PbSi2Ge2O9 (Ama2)

This crystal was derived from BaSi4O9 (P-6c2) by replacing Ba by Pb, then replacing 50% of the Si by Ge in an ordered pattern.

VASP relaxed the cell in r2SCAN, with PBE PAW potentials (O, Si, Ge_d, Pb_d), a 520 eV cutoff, Gaussian smearing of 0.02 eV. That geometry also served for the hybrid HSE06 (VASP). A copy was also relaxed with PBEsol (VASP).

Computing times, on virtual CPUs of a shared Intel Xeon server
Method | k-points | One run
r2SCAN (VASP) | 4×4×2 | not given
r2SCAN (GPAW) | 4×4×2 | 40 min on 8 CPUs
PBEsol (VASP) | 4×4×2 | not given
mBJ (VASP) | 4×4×2 | not given
r2SCAN0 (VASP) | 2×2×1 | not given
HSE06 (VASP) | 2×2×1 | not given
One run is the wall time to compute the 28-atom cell from scratch, at fixed geometry with those k-points, plus any analysis of its bands, orbitals and charges, which differs between methods.

Spin-orbit coupling is left out of the properties listed below, though the crystal holds Pb.

The crystal is orthorhombic, Ama2 (No. 40), with a = 9.672 Å, b = 6.413 Å, c = 11.623 Å. Its sites are O 4b (1/4, 0.254, 0.1239), 4b (1/4, 0.074, 0.7952), 4b (1/4, 0.198, 0.5737), 8c (0.610, 0.093, 0.2250), 8c (0.600, 0.125, 0.4430), 8c (0.099, 0.237, 0.3446); Si 4a (0, 0, 0.3337), 4b (3/4, 0.224, 0.2096); Ge 4b (1/4, 0.445, 0.0140), 4b (1/4, 0.303, 0.2716); Pb 4a (0, 0, 0.9864). Ge has 4 O at 1.73 to 1.77 Å; Pb has 4 O at 2.55 to 2.64 Å.

At 0 K, the machine-learned potential MACE-MPA-0 finds a vibration that is very soft or unstable.

Property | r2SCAN | HSE06 | PBEsol
Band gap (eV) | 3.59 | 4.73 | 3.17
Formation energy (eV/atom) | −2.232 | n/a | −2.123
Volume per atom (Å³) | 12.87 | n/a | 12.86
Harmonic-mean electron mass (m_e) | 0.851 | n/a | 0.830
Harmonic-mean hole mass (m_e) | 3.05 | n/a | 3.07

In r2SCAN the gap is indirect; the valence edge is mainly O p.